Relaxed structures: Zr2AlC

In Zr2AlC, one C atom in 8 was replaced by B, P or Cl. All runs used one cell of 32 atoms, in which the atoms and the lattice relaxed.

P substituting for C in Zr2AlC (P63/mmc), 1 in 8, relaxed in PBEsol (VASP):
{"group": "P-3m1", "cell": {"a": 6.657, "c": 14.484}, "sites": [["Al", "2d", "1/3", "2/3", 0.2554], ["Al", "6i", 0.1727, 0.3453, 0.7489], ["C", "1b", 0, 0, 0.5], ["C", "3e", 0, 0.5, 0], ["C", "3f", 0, 0.5, 0.5], ["P", "1a", 0, 0, 0], ["Zr", "2d", "1/3", "2/3", 0.5847], ["Zr", "2d", "1/3", "2/3", 0.9143], ["Zr", "6i", 0.1662, 0.3324, 0.4136], ["Zr", "6i", 0.1765, 0.3531, 0.0923]]}

Cl substituting for C in Zr2AlC (P63/mmc), 1 in 8, relaxed in PBEsol (VASP):
{"group": "P-3m1", "cell": {"a": 6.63, "c": 14.446}, "sites": [["Al", "2d", "1/3", "2/3", 0.2542], ["Al", "6i", 0.17, 0.3399, 0.749], ["C", "1b", 0, 0, 0.5], ["C", "3e", 0, 0.5, 0], ["C", "3f", 0, 0.5, 0.5], ["Cl", "1a", 0, 0, 0], ["Zr", "2d", "1/3", "2/3", 0.5859], ["Zr", "2d", "1/3", "2/3", 0.9125], ["Zr", "6i", 0.1663, 0.3326, 0.4131], ["Zr", "6i", 0.177, 0.354, 0.0928]]}
